Relaxed structures: TaFe2Pt

In TaFe2Pt, one Fe atom in 18 (site 1 of 2) was replaced by Mn, Co or Au. All runs used one cell of 36 atoms, in which the atoms and the lattice relaxed.

TaFe2Pt (I-4m2), spin-polarized, relaxed in r2SCAN:
{"group": "I-4m2", "cell": {"a": 3.764, "c": 7.93}, "sites": [["Fe", "2b", 0, 0, 0.5], ["Fe", "2d", 0, 0.5, 0.75], ["Pt", "2c", 0, 0.5, 0.25], ["Ta", "2a", 0, 0, 0]]}

Mn substituting for Fe (site 1 of 2) in TaFe2Pt (I-4m2), 1 in 18, spin-polarized, relaxed in PBEsol:
{"group": "I-4m2", "cell": {"a": 11.172, "c": 7.797}, "sites": [["Fe", "2d", 0, 0.5, 0.75], ["Fe", "8g", 0.1672, 0.1672, 0], ["Fe", "8h", 0.1667, 0.3333, 0.25], ["Fe", "8i", 0, 0.1673, 0.7511], ["Fe", "8i", 0, 0.3329, 0.4995], ["Mn", "2b", 0, 0, 0.5], ["Pt", "2c", 0, 0.5, 0.25], ["Pt", "8h", 0.1664, 0.3336, 0.75], ["Pt", "8i", 0, 0.1671, 0.249], ["Ta", "2a", 0, 0, 0], ["Ta", "8g", 0.1676, 0.1676, 0.5], ["Ta", "8i", 0, 0.3338, 0]]}

Mn substituting for Fe (site 1 of 2) in TaFe2Pt (I-4m2), 1 in 18, spin-polarized, relaxed in r2SCAN:
{"group": "I-4m2", "cell": {"a": 11.313, "c": 7.93}, "sites": [["Fe", "2d", 0, 0.5, 0.75], ["Fe", "8g", 0.1668, 0.1668, 0], ["Fe", "8h", 0.1667, 0.3333, 0.25], ["Fe", "8i", 0, 0.1674, 0.7501], ["Fe", "8i", 0, 0.3332, 0.4991], ["Mn", "2b", 0, 0, 0.5], ["Pt", "2c", 0, 0.5, 0.25], ["Pt", "8h", 0.1661, 0.3339, 0.75], ["Pt", "8i", 0, 0.1673, 0.2494], ["Ta", "2a", 0, 0, 0], ["Ta", "8g", 0.1691, 0.1691, 0.5], ["Ta", "8i", 0, 0.3339, 0.0003]]}

Co substituting for Fe (site 1 of 2) in TaFe2Pt (I-4m2), 1 in 18, spin-polarized, relaxed in PBEsol:
{"group": "I-4m2", "cell": {"a": 11.153, "c": 7.795}, "sites": [["Co", "2b", 0, 0, 0.5], ["Fe", "2d", 0, 0.5, 0.75], ["Fe", "8g", 0.1662, 0.1662, 0], ["Fe", "8h", 0.1666, 0.3334, 0.25], ["Fe", "8i", 0, 0.1662, 0.7491], ["Fe", "8i", 0, 0.3338, 0.5001], ["Pt", "2c", 0, 0.5, 0.25], ["Pt", "8h", 0.1666, 0.3334, 0.75], ["Pt", "8i", 0, 0.1661, 0.2512], ["Ta", "2a", 0, 0, 0], ["Ta", "8g", 0.1665, 0.1665, 0.5], ["Ta", "8i", 0, 0.3331, 0.0005]]}

Co substituting for Fe (site 1 of 2) in TaFe2Pt (I-4m2), 1 in 18, spin-polarized, relaxed in r2SCAN:
{"group": "I-4m2", "cell": {"a": 11.285, "c": 7.919}, "sites": [["Co", "2b", 0, 0, 0.5], ["Fe", "2d", 0, 0.5, 0.75], ["Fe", "8g", 0.166, 0.166, 0], ["Fe", "8h", 0.1667, 0.3333, 0.25], ["Fe", "8i", 0, 0.1657, 0.7474], ["Fe", "8i", 0, 0.3343, 0.4999], ["Pt", "2c", 0, 0.5, 0.25], ["Pt", "8h", 0.1669, 0.3331, 0.75], ["Pt", "8i", 0, 0.1658, 0.2518], ["Ta", "2a", 0, 0, 0], ["Ta", "8g", 0.1655, 0.1655, 0.5], ["Ta", "8i", 0, 0.3321, 0.0002]]}

Au substituting for Fe (site 1 of 2) in TaFe2Pt (I-4m2), 1 in 18, spin-polarized, relaxed in PBEsol:
{"group": "I-4m2", "cell": {"a": 11.221, "c": 7.808}, "sites": [["Au", "2b", 0, 0, 0.5], ["Fe", "2d", 0, 0.5, 0.75], ["Fe", "8g", 0.1648, 0.1648, 0], ["Fe", "8h", 0.1667, 0.3333, 0.25], ["Fe", "8i", 0, 0.1678, 0.7523], ["Fe", "8i", 0, 0.3335, 0.4988], ["Pt", "2c", 0, 0.5, 0.25], ["Pt", "8h", 0.1655, 0.3345, 0.75], ["Pt", "8i", 0, 0.17, 0.2478], ["Ta", "2a", 0, 0, 0], ["Ta", "8g", 0.1732, 0.1732, 0.5], ["Ta", "8i", 0, 0.3345, 0.0009]]}

Au substituting for Fe (site 1 of 2) in TaFe2Pt (I-4m2), 1 in 18, spin-polarized, relaxed in r2SCAN:
{"group": "I-4m2", "cell": {"a": 11.342, "c": 7.948}, "sites": [["Au", "2b", 0, 0, 0.5], ["Fe", "2d", 0, 0.5, 0.75], ["Fe", "8g", 0.1643, 0.1643, 0], ["Fe", "8h", 0.167, 0.333, 0.25], ["Fe", "8i", 0, 0.1677, 0.7485], ["Fe", "8i", 0, 0.3343, 0.4974], ["Pt", "2c", 0, 0.5, 0.25], ["Pt", "8h", 0.1654, 0.3346, 0.75], ["Pt", "8i", 0, 0.1693, 0.2482], ["Ta", "2a", 0, 0, 0], ["Ta", "8g", 0.1724, 0.1724, 0.5], ["Ta", "8i", 0, 0.3337, 0.0017]]}
